Relaxed structures: YNbO4

Films of YNbO4 with (001) faces were cut to different thicknesses. Each has the bulk's composition, and bare surfaces. Indices refer to the conventional cell of the ordered crystal (P2/c). The in-plane lattice was held at the bulk's, and all atoms relaxed.

YNbO4 (P2/c), relaxed in PBE (GPAW):
{"group": "P2/c", "cell": {"a": 5.119, "b": 5.474, "c": 5.327, "beta": 95.9}, "sites": [["Nb", "2e", 0, 0.2017, 0.75], ["O", "4g", 0.2357, 0.0623, 0.5167], ["O", "4g", 0.2473, 0.417, 0.9032], ["Y", "2f", 0.5, 0.2592, 0.25]]}

The (001) surface of YNbO4 (P2/c), 5.3 Å film, relaxed in PBE (GPAW):
12
Lattice="5.1187 0 0 0 5.4742 0 0 0 18.1372" pbc="T T F"
O 1.734 0.146 6.776
O 4.852 2.592 6.776
Nb 0.734 1.369 7.694
Y 3.293 4.106 7.807
O 4.523 0.306 8.586
O 2.063 2.431 8.586
O 4.523 3.043 9.552
O 2.063 5.168 9.552
Y 3.293 1.369 10.33
Nb 0.734 4.106 10.443
O 1.734 2.882 11.362
O 4.853 5.329 11.362

The (001) surface of YNbO4 (P2/c), 8.0 Å film, relaxed in PBE (GPAW):
18
Lattice="5.1187 0 0 0 5.4742 0 0 0 20.7927" pbc="T T F"
O 4.728 2.547 6.749
O 1.579 0.133 6.751
Nb 0.593 1.34 7.705
Y 3.153 4.076 7.749
O 4.353 0.273 8.583
O 1.953 2.404 8.587
O 4.507 3.005 9.439
O 1.802 5.142 9.441
Y 3.157 1.336 10.396
Nb 0.597 4.07 10.396
O 1.806 3.005 11.354
O 4.511 5.142 11.351
O 1.96 0.273 12.209
O 4.36 2.404 12.206
Y 3.16 4.076 13.044
Nb 0.601 1.34 13.087
O 4.734 0.133 14.042
O 1.585 2.547 14.044

The (001) surface of YNbO4 (P2/c), 10.6 Å film, relaxed in PBE (GPAW):
24
Lattice="5.1187 0 0 0 5.4742 0 0 0 23.4481" pbc="T T F"
O 1.497 0.149 6.713
O 4.669 2.575 6.745
Nb 0.541 1.361 7.684
Y 3.102 4.11 7.737
O 1.92 2.418 8.535
O 4.278 0.334 8.593
O 4.452 3.098 9.439
O 1.705 5.185 9.388
Y 3.058 1.391 10.336
Nb 0.507 4.177 10.426
O 1.719 3.076 11.336
O 4.346 5.18 11.406
O 1.694 0.294 12.042
O 4.321 2.398 12.112
Nb 0.415 1.298 13.022
Y 2.982 4.083 13.113
O 1.588 2.376 14.009
O 4.335 0.289 14.06
O 4.121 3.056 14.913
O 1.762 5.14 14.855
Y 2.938 1.364 15.711
Nb 0.38 4.113 15.764
O 1.372 2.899 16.703
O 4.543 5.325 16.735
